AgSnAs (P42/mmc)

AgSnAs was modelled from LiPbN (P42/mmc; itself made from LiSrN by substitution) by replacing N by As, then replacing Li by Ag, then replacing Pb by Sn.

Method
Structure relaxed by PBEsol in the program VASP. Relaxed separately: the machine-learned potential PET-OMAD-S.

Computing times, on virtual CPUs of a shared Intel Xeon (Granite Rapids) server
Method | k-points | One run
PBEsol (VASP) | 7×7×5 | not given
r2SCAN (our DFT code) | 7×7×5 | 3 min on 1 CPU
HSE06 (our DFT code) | 4×4×3 | 1.7 min on 2 CPUs
PET-OMAD-S | n/a | under 1 s on 1 CPU
One run is the wall time to compute the 6-atom cell from scratch, at fixed geometry with those k-points, plus any analysis of its bands, orbitals and charges, which differs between methods.

A machine-learned potential finds that this structure, once disturbed, distorts and gains at least 103 meV per atom. The density of states is a broadened average over interpolated bands, and can be 20% or more from the value at the Fermi level itself.

Properties
Property | PBEsol | PET-OMAD-S
Formation energy (eV/atom) | 0.234 | 0.250
Volume per atom (Å³) | 25.47 | 25.29
Density of states at E_F (states/eV per atom) | 0.31 | n/a
Highest phonon at Γ (cm⁻¹) | n/a | 267

It has no band gap in PBEsol.

Stability
At 0 K, PBEsol in our DFT code finds it unstable, with imaginary vibration at the zone centre (down to 53i cm⁻¹). In PBEsol it is unstable against its elements.

Structure
The crystal is tetragonal (P42/mmc). Its primitive cell in JSON:
{"lattice_angstrom": [[4.9004, 0.0, 0.0], [0.0, 4.9004, 0.0], [0.0, 0.0, 6.3641]], "species": ["Ag", "Ag", "As", "As", "Sn", "Sn"], "fractional": [[0.5, 0.5, 0.5], [0.5, 0.5, 0.0], [0.0, 0.5, 0.0], [0.5, 0.0, 0.5], [0.0, 0.0, 0.75], [0.0, 0.0, 0.25]]}